Relaxed structures: Sb3GaSe4Te2

In a sheet of Sb3GaSe4Te2, one Se atom in 8 (site 3 of 4) was replaced by Cl or Br. All runs used one cell of 20 atoms, in which the atoms and the in-plane lattice relaxed.

A sheet of Sb3GaSe4Te2, relaxed in PBEsol (GPAW):
20
Lattice="-7.9988 0 0 3.9994 -7.0446 0 0 0 19.8248" pbc="T T F"
Se -3.999 -4.59 6.549
Se 0 -4.59 6.549
Se -5.999 -1.252 6.577
Se -2 -1.252 6.577
Sb -2 -5.814 8.126
Sb 2 -5.814 8.126
Sb -3.999 -2.364 8.058
Sb 0 -2.364 8.058
Se -3.999 -6.876 9.904
Se 0 -6.876 9.904
Se -2 -3.692 9.983
Se 2 -3.692 9.983
Ga -3.999 -4.741 11.563
Ga 0 -4.741 11.563
Sb -5.999 -1.167 11.688
Sb -2 -1.167 11.688
Te -2 -5.755 13.154
Te 2 -5.755 13.154
Te -3.999 -2.508 13.283
Te 0 -2.508 13.283

A sheet of Sb3GaSe4Te2, relaxed in PBEsol+D3(BJ) (SIESTA):
20
Lattice="-7.9924 0 0 3.9962 -6.9843 0 0 0 19.8248" pbc="T T F"
Se -3.996 -4.584 6.477
Se 0 -4.584 6.477
Se -5.994 -1.245 6.533
Se -1.998 -1.245 6.533
Sb -1.998 -5.801 8.055
Sb 1.998 -5.801 8.055
Sb -3.996 -2.347 8.097
Sb 0 -2.347 8.097
Se -3.996 -6.842 9.891
Se 0 -6.842 9.891
Se -1.998 -3.656 9.992
Se 1.998 -3.656 9.992
Ga -3.996 -4.654 11.641
Ga 0 -4.654 11.641
Sb -5.994 -1.157 11.666
Sb -1.998 -1.157 11.666
Te -1.998 -5.7 13.192
Te 1.998 -5.7 13.192
Te -3.996 -2.444 13.342
Te 0 -2.444 13.342

Cl substituting for Se (site 3 of 4) in a sheet of Sb3GaSe4Te2, 1 in 8, relaxed in r2SCAN (VASP):
20
Lattice="-8.2586 0 0 4.1293 -7.1933 0 0 0 19.8248" pbc="T T F"
Cl -6.194 -1.458 6.391
Se -2.065 -1.306 6.516
Se -4.129 -4.637 6.585
Se -0.001 -4.637 6.585
Sb -4.019 -2.403 7.974
Sb -0.11 -2.403 7.974
Sb -2.065 -5.822 8.057
Sb 2.065 -5.823 8.229
Se -2.065 -3.623 9.604
Se -4.115 -6.834 9.972
Se -0.014 -6.834 9.972
Se 2.065 -3.819 10.031
Sb -6.194 -1.145 11.642
Sb -2.065 -1.233 11.679
Ga -4.325 -5.008 11.777
Ga 0.196 -5.008 11.777
Te -2.065 -5.916 13.192
Te -4.149 -2.573 13.196
Te 0.02 -2.573 13.196
Te 2.065 -6.104 13.422

Cl substituting for Se (site 3 of 4) in a sheet of Sb3GaSe4Te2, 1 in 8, relaxed in PBEsol (GPAW):
20
Lattice="-8.0648 0 0 4.0324 -7.043 0 0 0 19.8248" pbc="T T F"
Cl -6.049 -1.22 6.483
Se -4.037 -4.593 6.553
Se 0.005 -4.593 6.553
Se -2.016 -1.161 6.603
Sb -2.016 -5.77 8.063
Sb 2.016 -5.805 8.128
Sb -3.963 -2.373 8.085
Sb -0.069 -2.373 8.085
Se -2.016 -3.566 9.699
Se -4.035 -6.836 9.909
Se 0.003 -6.836 9.909
Se 2.016 -3.666 10.008
Sb -6.049 -1.161 11.623
Ga -4.203 -4.837 11.705
Ga 0.171 -4.837 11.705
Sb -2.016 -1.198 11.678
Te -2.016 -5.74 13.119
Te -4.061 -2.509 13.248
Te 0.028 -2.509 13.248
Te 2.016 -5.923 13.368

Cl substituting for Se (site 3 of 4) in a sheet of Sb3GaSe4Te2, 1 in 8, relaxed in PBEsol+D3(BJ) (SIESTA):
20
Lattice="-8.0322 0 0 4.0161 -7.007 0 0 0 19.8248" pbc="T T F"
Cl -6.024 -1.185 6.446
Se -4.022 -4.584 6.492
Se 0.006 -4.584 6.492
Se -2.008 -1.178 6.554
Sb -2.008 -5.779 8.026
Sb 2.008 -5.802 8.055
Sb -3.976 -2.353 8.115
Sb -0.041 -2.353 8.115
Se -2.008 -3.573 9.747
Se -4.018 -6.832 9.897
Se 0.002 -6.832 9.897
Se 2.008 -3.649 10.007
Sb -6.024 -1.161 11.62
Ga -4.146 -4.767 11.735
Ga 0.13 -4.767 11.735
Sb -2.008 -1.189 11.674
Te -2.008 -5.722 13.168
Te -4.042 -2.468 13.311
Te 0.026 -2.468 13.311
Te 2.008 -5.864 13.37

Br substituting for Se (site 3 of 4) in a sheet of Sb3GaSe4Te2, 1 in 8, relaxed in r2SCAN (VASP):
20
Lattice="-8.274 0 0 4.137 -7.1945 0 0 0 19.8248" pbc="T T F"
Br -6.206 -1.329 6.199
Se -2.069 -1.313 6.528
Se -4.126 -4.655 6.591
Se -0.011 -4.655 6.591
Sb -4.013 -2.418 7.977
Sb -0.124 -2.418 7.977
Sb -2.068 -5.829 8.054
Sb 2.069 -5.841 8.261
Se -2.068 -3.613 9.614
Se -4.132 -6.851 9.98
Se -0.005 -6.851 9.98
Se 2.069 -3.831 10.052
Sb -6.206 -1.153 11.662
Sb -2.068 -1.23 11.691
Ga -4.34 -5.011 11.784
Ga 0.203 -5.011 11.784
Te -2.069 -5.912 13.19
Te -4.157 -2.573 13.21
Te 0.02 -2.573 13.21
Te 2.068 -6.105 13.437

Br substituting for Se (site 3 of 4) in a sheet of Sb3GaSe4Te2, 1 in 8, relaxed in PBEsol (GPAW):
20
Lattice="-8.0742 0 0 4.0371 -7.0546 0 0 0 19.8248" pbc="T T F"
Br -6.056 -1.164 6.285
Se -4.035 -4.606 6.567
Se -0.002 -4.606 6.567
Se -2.019 -1.18 6.618
Sb -2.019 -5.773 8.071
Sb -3.961 -2.384 8.092
Sb -0.076 -2.384 8.092
Sb 2.019 -5.822 8.153
Se -2.019 -3.561 9.716
Se -4.044 -6.854 9.917
Se 0.007 -6.854 9.917
Se 2.019 -3.685 10.022
Sb -6.056 -1.167 11.635
Ga -4.211 -4.845 11.714
Ga 0.174 -4.845 11.714
Sb -2.019 -1.195 11.684
Te -2.019 -5.751 13.12
Te -4.064 -2.511 13.255
Te 0.027 -2.511 13.255
Te 2.019 -5.933 13.378

Br substituting for Se (site 3 of 4) in a sheet of Sb3GaSe4Te2, 1 in 8, relaxed in PBEsol+D3(BJ) (SIESTA):
20
Lattice="-8.039 0 0 4.0195 -7.0171 0 0 0 19.8248" pbc="T T F"
Br -6.029 -1.161 6.263
Se -4.02 -4.594 6.506
Se 0.001 -4.594 6.506
Se -2.01 -1.19 6.57
Sb -2.01 -5.778 8.042
Sb 2.01 -5.815 8.069
Sb -3.975 -2.362 8.126
Sb -0.044 -2.362 8.126
Se -2.01 -3.572 9.768
Se -4.023 -6.846 9.903
Se 0.004 -6.846 9.903
Se 2.01 -3.663 10.017
Sb -6.029 -1.166 11.624
Ga -4.149 -4.772 11.744
Ga 0.13 -4.772 11.744
Sb -2.01 -1.186 11.681
Te -2.01 -5.734 13.17
Te -4.045 -2.469 13.316
Te 0.025 -2.469 13.316
Te 2.01 -5.871 13.378
